Relaxed structures: CrPd5P

One point defect at a time was put into CrPd5P: Cr vacancy; Pd vacancy (12-fold site); Cr interstitial. The perfect cell has 28 atoms. Its lattice was held, and the atoms relaxed.

A neutral Cr vacancy in CrPd5P (P4/mmm), 28-atom cell, spin-polarized, relaxed in PBEsol:
{"group": "I4/mmm", "cell": {"a": 7.743, "c": 13.502}, "sites": [["Cr", "2b", 0, 0, 0.5], ["Cr", "4c", 0, 0.5, 0], ["P", "8f", 0.25, 0.25, 0.25], ["Pd", "8h", 0.2498, 0.2498, 0], ["Pd", "16n", 0, 0.2503, 0.3546], ["Pd", "16n", 0, 0.2509, 0.1459]]}

A neutral Pd vacancy (12-fold site) in CrPd5P (P4/mmm), 28-atom cell, spin-polarized, relaxed in PBEsol:
{"group": "I4/mmm", "cell": {"a": 7.743, "c": 13.502}, "sites": [["Cr", "8h", 0.2491, 0.2491, 0.5], ["P", "4d", 0, 0.5, 0.25], ["P", "4e", 0, 0, 0.2534], ["Pd", "2a", 0, 0, 0], ["Pd", "4c", 0, 0.5, 0], ["Pd", "16n", 0, 0.2485, 0.3567], ["Pd", "16n", 0, 0.2505, 0.1472]]}

A neutral Cr interstitial in CrPd5P (P4/mmm), 28-atom cell, spin-polarized, relaxed in PBEsol:
{"group": "I4/mmm", "cell": {"a": 7.743, "c": 13.502}, "sites": [["Cr", "2b", 0, 0, 0.5], ["Cr", "4d", 0, 0.5, 0.25], ["Cr", "4e", 0, 0, 0.2515], ["P", "8h", 0.2482, 0.2482, 0], ["Pd", "8f", 0.25, 0.25, 0.25], ["Pd", "16n", 0, 0.2464, 0.1046], ["Pd", "16n", 0, 0.2608, 0.3921]]}
